Relaxed structures: PtGe2

In PtGe2, one Pt atom in 8 was replaced by Mn, Zn or Ag. All runs used one cell of 24 atoms, in which the atoms and the lattice relaxed.

PtGe2 (Pnnm), relaxed in PBEsol:
{"group": "Pnnm", "cell": {"a": 5.765, "b": 6.216, "c": 2.922}, "sites": [["Ge", "4g", 0.1668, 0.3714, 0], ["Pt", "2a", 0, 0, 0]]}

Mn substituting for Pt in PtGe2 (Pnnm), 1 in 8, spin-polarized, relaxed in PBEsol:
{"group": "C2/m", "cell": {"a": 11.61, "b": 11.537, "c": 8.46, "beta": 133.08}, "sites": [["Ge", "4i", 0.2305, 0, 0.622], ["Ge", "4i", 0.2333, 0.5, 0.6398], ["Ge", "8j", 0.1005, 0.1186, 0.8746], ["Ge", "8j", 0.1048, 0.373, 0.8755], ["Ge", "8j", 0.2306, 0.2506, 0.6279], ["Mn", "2a", 0, 0, 0], ["Pt", "2b", 0, 0.5, 0], ["Pt", "4g", 0, 0.2484, 0], ["Pt", "4h", 0, 0.1241, 0.5], ["Pt", "4h", 0, 0.3738, 0.5]]}

Zn substituting for Pt in PtGe2 (Pnnm), 1 in 8, relaxed in PBEsol:
{"group": "C2/m", "cell": {"a": 11.576, "b": 11.658, "c": 8.497, "beta": 132.92}, "sites": [["Ge", "4i", 0.2237, 0.5, 0.6188], ["Ge", "4i", 0.2304, 0, 0.629], ["Ge", "8j", 0.0983, 0.3738, 0.8688], ["Ge", "8j", 0.1066, 0.1243, 0.8731], ["Ge", "8j", 0.2325, 0.25, 0.6297], ["Pt", "2b", 0, 0.5, 0], ["Pt", "4g", 0, 0.2478, 0], ["Pt", "4h", 0, 0.1235, 0.5], ["Pt", "4h", 0, 0.3723, 0.5], ["Zn", "2a", 0, 0, 0]]}

Ag substituting for Pt in PtGe2 (Pnnm), 1 in 8, relaxed in PBEsol:
{"group": "C2/m", "cell": {"a": 11.57, "b": 11.742, "c": 8.498, "beta": 132.88}, "sites": [["Ag", "2a", 0, 0, 0], ["Ge", "4i", 0.0999, 0.5, 0.3703], ["Ge", "4i", 0.1063, 0, 0.3847], ["Ge", "8j", 0.1021, 0.2505, 0.3696], ["Ge", "8j", 0.2305, 0.3746, 0.1301], ["Ge", "8j", 0.2331, 0.1276, 0.1278], ["Pt", "2b", 0, 0.5, 0], ["Pt", "4g", 0, 0.2526, 0], ["Pt", "4h", 0, 0.1276, 0.5], ["Pt", "4h", 0, 0.3756, 0.5]]}
